Relaxed structures: W7Mo

One point defect at a time was put into W7Mo: Mo vacancy; H interstitial. The perfect cell has 32 atoms. Its lattice was held, and the atoms relaxed.

W7Mo (C2/m), relaxed in r2SCAN:
{"group": "C2/m", "cell": {"a": 5.482, "b": 8.956, "c": 5.486, "beta": 109.48}, "sites": [["Mo", "2a", 0, 0, 0], ["W", "2b", 0, 0.5, 0], ["W", "2c", 0, 0, 0.5], ["W", "2d", 0, 0.5, 0.5], ["W", "8j", 0.2495, 0.25, 0.25]]}

W7Mo (C2/m), relaxed in PBEsol:
{"group": "C2/m", "cell": {"a": 5.455, "b": 8.919, "c": 5.456, "beta": 109.44}, "sites": [["Mo", "2a", 0, 0, 0], ["W", "2b", 0, 0.5, 0], ["W", "2c", 0, 0, 0.5], ["W", "2d", 0, 0.5, 0.5], ["W", "8j", 0.2496, 0.25, 0.25]]}

A neutral Mo vacancy in W7Mo (C2/m), 32-atom cell, relaxed in r2SCAN:
{"group": "C2/m", "cell": {"a": 13.804, "b": 8.956, "c": 10.504, "beta": 128.53}, "sites": [["Mo", "2d", 0, 0.5, 0.5], ["Mo", "4i", 0.2484, 0, 0.7499], ["W", "2b", 0, 0.5, 0], ["W", "2c", 0, 0, 0.5], ["W", "4i", 0.1243, 0.5, 0.3726], ["W", "4i", 0.1245, 0, 0.373], ["W", "4i", 0.1254, 0, 0.8768], ["W", "4i", 0.1258, 0.5, 0.8748], ["W", "4i", 0.248, 0, 0.2483], ["W", "8j", 0.0613, 0.2498, 0.6872], ["W", "8j", 0.062, 0.2486, 0.1859], ["W", "8j", 0.1856, 0.2476, 0.0618], ["W", "8j", 0.1881, 0.2503, 0.5638]]}

A neutral Mo vacancy in W7Mo (C2/m), 32-atom cell, relaxed in PBEsol:
{"group": "C2/m", "cell": {"a": 13.728, "b": 8.919, "c": 10.45, "beta": 128.5}, "sites": [["Mo", "2d", 0, 0.5, 0.5], ["Mo", "4i", 0.2482, 0, 0.7503], ["W", "2b", 0, 0.5, 0], ["W", "2c", 0, 0, 0.5], ["W", "4i", 0.1244, 0.5, 0.3726], ["W", "4i", 0.1247, 0, 0.3733], ["W", "4i", 0.1249, 0, 0.8768], ["W", "4i", 0.126, 0.5, 0.875], ["W", "4i", 0.2478, 0, 0.2481], ["W", "8j", 0.0613, 0.2497, 0.6873], ["W", "8j", 0.062, 0.2486, 0.1859], ["W", "8j", 0.1857, 0.2478, 0.0618], ["W", "8j", 0.1882, 0.2503, 0.5639]]}

A neutral H interstitial in W7Mo (C2/m), 32-atom cell, relaxed in r2SCAN:
33
Lattice="4.5693 4.4781 -5.1727 4.5693 -4.4781 -5.1727 -6.3952 -4.4781 -5.171" pbc="T T T"
W 1.832 -4.496 -12.871
W 0.019 -6.729 -11.599
W 0.017 -2.255 -11.591
W 2.762 -2.259 -11.586
W 5.499 -2.255 -11.588
W -1.816 -4.486 -10.302
Mo 0.933 -4.491 -10.297
W 0.982 -0.036 -10.331
Mo 3.678 -0.018 -10.297
W 6.404 -0.02 -10.295
H -0.447 0.537 -9.328
W -0.913 -6.674 -8.992
W -0.901 -2.265 -9.003
W 1.842 -2.259 -8.997
W 4.581 -2.259 -9.002
W -2.721 -4.489 -7.719
W 0.019 -4.486 -7.706
W 2.753 -4.496 -7.709
W 0.027 -0.035 -7.657
W 2.759 -0.018 -7.712
W 5.497 -0.018 -7.71
W -1.81 -2.254 -6.416
W 0.935 -2.261 -6.408
W 3.672 -2.253 -6.417
W 3.666 2.215 -6.421
Mo 4.535 4.441 -5.156
W -0.902 -0.018 -5.111
Mo 1.841 -0.018 -5.121
W -2.72 -2.25 -3.826
W 0.012 -2.257 -3.828
W 2.751 -2.257 -3.83
W 2.75 2.22 -3.831
W 0.931 -0.018 -2.538

A neutral H interstitial in W7Mo (C2/m), 32-atom cell, relaxed in PBEsol:
33
Lattice="4.545 4.4595 -5.1437 4.545 -4.4595 -5.1437 -6.3659 -4.4595 -5.1463" pbc="T T T"
W 1.818 -4.477 -12.802
W 0.014 -6.702 -11.536
W 2.744 -2.251 -11.523
W 0.011 -2.245 -11.529
W 5.467 -2.245 -11.525
W -1.812 -4.465 -10.25
W 0.977 -0.037 -10.278
Mo 0.924 -4.473 -10.242
Mo 3.658 -0.017 -10.241
W 6.368 -0.02 -10.237
H -0.452 0.535 -9.283
W -0.899 -2.254 -8.956
W 4.556 -2.25 -8.953
W -0.913 -6.642 -8.944
W 1.829 -2.25 -8.948
W -2.71 -4.47 -7.682
W 0.016 -4.466 -7.664
W 2.737 -4.477 -7.666
W 2.744 -0.018 -7.672
W 5.467 -0.018 -7.667
W 0.025 -0.036 -7.613
W 0.928 -2.252 -6.373
W -1.803 -2.244 -6.382
W 3.651 -2.242 -6.381
W 3.645 2.204 -6.387
W -0.9 -0.019 -5.082
Mo 1.83 -0.018 -5.094
Mo 4.507 4.421 -5.129
W -2.709 -2.242 -3.808
W 0.011 -2.248 -3.809
W 2.737 -2.249 -3.809
W 2.736 2.211 -3.811
W 0.927 -0.018 -2.525
